Crystal record: DyEu2Fe6Sn5 (Immm)

The starting structure is that of Dy3Co6Sn5 (Immm), with the Dy on one of its sites replaced by Eu, and Co replaced by Fe.

Method
VASP relaxed the atoms and the lattice in PBE+U, with PBE PAW potentials (Fe_pv, Sn_d, Eu, Dy_3), a 520 eV cutoff, Gaussian smearing of 0.1 eV, U = 6 eV on Eu f and 6×6×6 k-points along the computed cell's own vectors. The spins are collinear and spin–orbit coupling is left out, so no moment has an orbital part. An atom's moment is the part within a sphere round it, so the atoms' moments needn't add up to the cell's. In a test, such moments on V to Ni lay typically 0.2 to 0.4 μB from measured ordered moments. In a test, a search of spin orders like the one below ended with antiparallel spins for three in four known antiferromagnets, and with parallel ones for seven in eight ferromagnets.

Computing times, on virtual CPUs of a shared Intel Xeon server
Method | k-points | Work | Runs | Total CPU time
PBE+U (VASP) | 6×6×6 | 1 cell of 14 atoms, relaxed | 6 | 86 h
A total includes any relaxation, mostly from another method's geometry, and further runs for band edges, spin states, other properties or references, whose cells and meshes can differ.

The 4f electrons of Dy are frozen in the core, as in Dy³⁺, so no computed moment includes theirs. By Hund's rules the free ion has 10 μB, from spin and orbit together, and a crystal's field can lower that. The PBE+U formation energy is against the pure elements, each relaxed by the same method, and has no fitted corrections. In a test on known compounds, such values lay typically 0.05 eV per atom from measured enthalpies, and over 0.18 in one case of ten. It doesn't show whether the crystal is stable against other compounds.

Structure
The crystal is orthorhombic, Immm (No. 71), with a = 4.415 Å, b = 10.195 Å, c = 12.664 Å. These and the sites are of the conventional cell, and the computed one has 14 atoms.

Element | Site | Position | Spin moment in PBE+U, without the 4f electrons of Dy (μB)
Fe | 8l | 0, 0.2674, 0.0953 | −2.19
Fe | 4h | 0, 0.1997, 1/2 | −2.48
Sn | 8l | 0, 0.3403, 0.3251 | 0.07
Sn | 2d | 0, 1/2, 0 | 0.06
Eu | 4i | 0, 0, 0.3093 | 6.75
Dy | 2a | 0, 0, 0 | 0.24

Results
Net spin moment of the 14-atom cell, without the 4f electrons of Dy: PBE+U gives 1.51 μB
Formation energy: PBE+U gives −0.172 eV/atom
Volume: PBE+U gives 20.36 Å³ per atom

In PBE+U the state given has antiparallel spins that don't cancel, and no gap or one of under 0.1 eV. Its spins started with sizes of 3 μB on Fe and 7 μB on Eu. The crystal was first relaxed from a start with the spin of Eu opposed to those of the 3d metals, and two other patterns of signs were then tried at that geometry. The first state is the one given. The nearest other had parallel spins, with a net moment of 26.61 μB for this cell, and lay 38 meV per atom of Eu or Fe above it. An order that wasn't tried may lie lower. The relaxation kept the symmetry of the atoms and their starting spins. Any distortions of under 0.02 Å were then averaged out.